Relaxed structures: GaAl4As2Sb3

One point defect at a time was put into GaAl4As2Sb3: Sb vacancy (next to 4 Al); O interstitial. The perfect cell has 40 atoms. Its lattice was held, and the atoms relaxed.

GaAl4As2Sb3 (P1), relaxed in r2SCAN:
40
Lattice="-1.6215 -8.4465 5.723 1.6215 -8.4465 -5.723 10.9941 2.1116 0.0139" pbc="T T T"
Ga 12.452 -6.336 -5.668
As 10.104 -6.335 -4.881
Al 5.813 -8.446 -4.447
Sb 3.242 -8.446 -3.719
Al 9.665 -8.447 -3.577
Al 9.665 -4.224 -3.577
As 7.405 -8.446 -2.553
As 7.405 -4.223 -2.553
Al 2.818 -10.558 -2.207
Al 2.818 -6.335 -2.207
Sb 11.271 -8.447 -1.446
Sb 11.271 -4.224 -1.446
Al 7.097 -10.558 -1.212
Al 7.097 -6.335 -1.212
Al 7.097 -2.112 -1.212
Sb 4.61 -14.781 -0.251
Sb 4.61 -10.557 -0.251
Sb 4.61 -6.334 -0.251
Sb 4.61 -2.111 -0.251
Ga 10.831 -10.559 0.055
Ga 10.831 -6.336 0.055
Ga 10.831 -2.113 0.055
As 8.483 -10.558 0.842
As 8.483 -6.335 0.842
As 8.483 -2.112 0.842
Al 4.191 -12.669 1.276
Al 4.191 -8.446 1.276
Al 4.191 -4.223 1.276
Sb 1.621 -12.669 2.004
Sb 1.621 -8.446 2.004
Sb 1.621 -4.223 2.004
Al 8.044 -8.447 2.146
Al 8.044 -4.224 2.146
As 5.784 -8.446 3.17
As 5.784 -4.223 3.17
Al 1.197 -10.558 3.516
Al 1.197 -6.335 3.516
Sb 9.649 -8.447 4.277
Sb 9.649 -4.224 4.277
Al 5.476 -6.335 4.511

GaAl4As2Sb3 (P1), relaxed in PBEsol:
40
Lattice="-1.6171 -8.4303 5.7065 1.6171 -8.4303 -5.7065 10.9647 2.1076 0.014" pbc="T T T"
Ga 12.419 -6.325 -5.653
As 10.08 -6.323 -4.864
Al 5.794 -8.429 -4.434
Sb 3.231 -8.429 -3.711
Al 9.638 -8.431 -3.57
Al 9.638 -4.216 -3.57
As 7.385 -8.43 -2.544
As 7.385 -4.215 -2.544
Al 2.81 -10.537 -2.198
Al 2.81 -6.322 -2.198
Sb 11.237 -8.432 -1.441
Sb 11.237 -4.217 -1.441
Al 7.082 -10.538 -1.21
Al 7.082 -6.322 -1.21
Al 7.082 -2.107 -1.21
Sb 4.602 -14.752 -0.25
Sb 4.602 -10.537 -0.25
Sb 4.602 -6.321 -0.25
Sb 4.602 -2.106 -0.25
Ga 10.802 -10.54 0.054
Ga 10.802 -6.325 0.054
Ga 10.802 -2.109 0.054
As 8.463 -10.538 0.842
As 8.463 -6.323 0.842
As 8.463 -2.108 0.842
Al 4.177 -12.644 1.272
Al 4.177 -8.429 1.272
Al 4.177 -4.214 1.272
Sb 1.614 -12.645 1.996
Sb 1.614 -8.429 1.996
Sb 1.614 -4.214 1.996
Al 8.021 -8.431 2.136
Al 8.021 -4.216 2.136
As 5.767 -8.43 3.163
As 5.767 -4.215 3.163
Al 1.193 -10.537 3.509
Al 1.193 -6.322 3.509
Sb 9.62 -8.432 4.265
Sb 9.62 -4.217 4.265
Al 5.465 -6.322 4.496

A neutral Sb vacancy (next to 4 Al) in GaAl4As2Sb3 (P1), 40-atom cell, spin-polarized, relaxed in r2SCAN:
39
Lattice="-1.6215 -8.4465 5.723 1.6215 -8.4465 -5.723 10.9941 2.1116 0.0139" pbc="T T T"
Ga 12.456 -6.335 -5.648
As 10.111 -6.343 -4.851
Al 5.793 -8.553 -4.509
Sb 3.255 -8.409 -3.684
Al 9.698 -8.463 -3.568
Al 9.706 -4.22 -3.575
As 7.39 -8.484 -2.589
As 7.395 -4.187 -2.592
Al 2.885 -10.55 -2.204
Al 2.969 -6.349 -2.004
Sb 11.217 -12.671 -1.438
Sb 11.307 -8.469 -1.432
Al 7.426 -6.334 -1.379
Sb 11.324 -4.217 -1.441
Al 7.02 -10.581 -1.204
Al 7.016 -2.084 -1.216
Sb 4.596 -14.781 -0.255
Sb 4.574 -10.255 -0.169
Sb 4.571 -2.412 -0.18
Ga 10.828 -6.331 0.049
Ga 10.826 -10.573 0.09
Ga 10.836 -2.107 0.06
As 8.46 -10.559 0.834
As 8.415 -6.335 0.85
As 8.465 -2.104 0.811
Al 4.169 -12.567 1.217
Al 4.163 -7.78 1.192
Al 4.166 -4.872 1.206
Sb 1.633 -8.409 2
Sb 1.643 -4.254 1.999
Sb 1.63 -12.721 2.051
Al 7.988 -8.468 2.173
Al 7.979 -4.191 2.153
As 5.705 -8.401 3.136
As 5.708 -4.26 3.14
Al 1.249 -10.568 3.511
Al 1.135 -6.329 3.532
Sb 9.669 -8.435 4.263
Al 5.49 -6.334 4.533

A neutral Sb vacancy (next to 4 Al) in GaAl4As2Sb3 (P1), 40-atom cell, spin-polarized, relaxed in PBEsol:
39
Lattice="-1.6171 -8.4303 5.7065 1.6171 -8.4303 -5.7065 10.9647 2.1076 0.014" pbc="T T T"
Ga 12.422 -6.319 -5.626
As 10.082 -6.339 -4.837
Al 5.772 -8.534 -4.493
Sb 3.243 -8.377 -3.657
Al 9.69 -4.218 -3.562
Al 9.674 -8.454 -3.546
As 7.365 -8.471 -2.576
As 7.38 -4.169 -2.583
Al 2.881 -10.534 -2.201
Al 3.054 -6.395 -1.853
Sb 11.185 -12.644 -1.434
Sb 11.282 -8.466 -1.407
Al 7.359 -6.318 -1.365
Sb 11.332 -4.218 -1.442
Al 7.001 -10.558 -1.192
Al 6.988 -2.059 -1.239
Sb 4.59 -14.75 -0.257
Sb 4.556 -10.233 -0.161
Sb 4.557 -2.403 -0.179
Ga 10.776 -6.315 0.04
Ga 10.809 -2.108 0.041
Ga 10.817 -10.569 0.125
As 8.447 -10.539 0.842
As 8.442 -2.089 0.787
As 8.381 -6.319 0.855
Al 4.121 -7.718 1.078
Al 4.149 -12.544 1.221
Al 4.153 -4.831 1.198
Sb 1.633 -8.394 1.964
Sb 1.631 -4.25 1.981
Sb 1.634 -12.761 2.108
Al 7.956 -4.17 2.135
Al 7.954 -8.447 2.168
As 5.648 -8.367 3.068
As 5.689 -4.243 3.129
Al 1.255 -10.553 3.485
Al 1.136 -6.327 3.518
Sb 9.647 -8.411 4.247
Al 5.477 -6.326 4.502

A neutral O interstitial in GaAl4As2Sb3 (P1), 40-atom cell, relaxed in r2SCAN:
41
Lattice="-1.6215 -8.4465 5.723 1.6215 -8.4465 -5.723 10.9941 2.1116 0.0139" pbc="T T T"
Ga 12.465 -6.302 -5.596
As 10.084 -6.308 -4.906
Al 5.775 -8.328 -4.339
Al 9.644 -8.419 -3.622
Sb 3.2 -8.229 -3.588
Al 9.657 -4.229 -3.557
As 7.437 -8.448 -2.526
As 7.38 -4.22 -2.528
Al 2.818 -10.477 -2.187
Al 2.813 -5.782 -1.867
Al 2.799 -2.677 -1.858
Sb 11.251 -8.392 -1.494
Sb 11.251 -4.224 -1.403
Sb 11.244 0.002 -1.393
Al 7.119 -10.631 -1.276
Al 7.171 -6.365 -1.192
Al 7.145 -2.082 -1.193
O 2.867 -4.232 -0.926
Sb 4.641 -14.784 -0.275
Sb 4.645 -10.557 -0.273
Sb 4.74 -6.556 -0.192
Sb 4.714 -1.882 -0.197
Ga 10.763 -10.562 -0.098
Ga 10.885 -6.352 0.133
Ga 10.753 -2.117 0.13
Al 3.823 -4.224 0.667
As 8.477 -10.571 0.832
As 8.525 -6.331 0.865
As 8.435 -2.127 0.894
Al 4.252 -12.671 1.226
Al 4.175 -8.56 1.386
Sb 1.649 -12.665 1.7
Sb 1.603 -8.662 2.139
Al 8.071 -8.443 2.14
Sb 1.553 -4.227 2.064
Al 7.924 -4.247 2.149
As 5.618 -4.226 2.995
As 5.838 -8.446 3.196
Al 1.182 -6.421 3.536
Sb 9.607 -4.275 4.222
Al 5.497 -6.264 4.435

A neutral O interstitial in GaAl4As2Sb3 (P1), 40-atom cell, relaxed in PBEsol:
41
Lattice="-1.6171 -8.4303 5.7065 1.6171 -8.4303 -5.7065 10.9647 2.1076 0.014" pbc="T T T"
Ga 12.437 -6.293 -5.57
As 10.055 -6.29 -4.903
Al 5.739 -8.298 -4.308
Al 9.613 -8.398 -3.626
Sb 3.173 -8.182 -3.553
Al 9.626 -4.223 -3.546
As 7.417 -8.435 -2.514
As 7.353 -4.213 -2.514
Al 2.807 -10.454 -2.187
Al 2.819 -5.779 -1.867
Al 2.802 -2.665 -1.857
Sb 11.214 -8.368 -1.495
Sb 11.227 -4.217 -1.401
Sb 11.216 0.004 -1.39
Al 7.101 -10.617 -1.283
Al 7.161 -6.354 -1.186
Al 7.135 -2.077 -1.186
O 2.882 -4.225 -0.918
Sb 4.628 -14.759 -0.279
Sb 4.633 -10.533 -0.276
Sb 4.735 -6.561 -0.181
Sb 4.707 -1.858 -0.188
Ga 10.726 -10.541 -0.113
Ga 10.871 -6.335 0.14
Ga 10.734 -2.113 0.127
Al 3.845 -4.215 0.684
As 8.449 -10.555 0.826
As 8.514 -6.315 0.866
As 8.421 -2.128 0.899
Al 4.237 -12.647 1.221
Al 4.15 -8.557 1.401
Sb 1.636 -12.64 1.684
Al 8.053 -8.427 2.125
Sb 1.56 -4.219 2.055
Al 7.887 -4.243 2.141
Sb 1.587 -8.679 2.16
As 5.562 -4.216 2.944
As 5.828 -8.428 3.192
Al 1.173 -6.412 3.518
Sb 9.572 -4.275 4.207
Al 5.481 -6.244 4.407
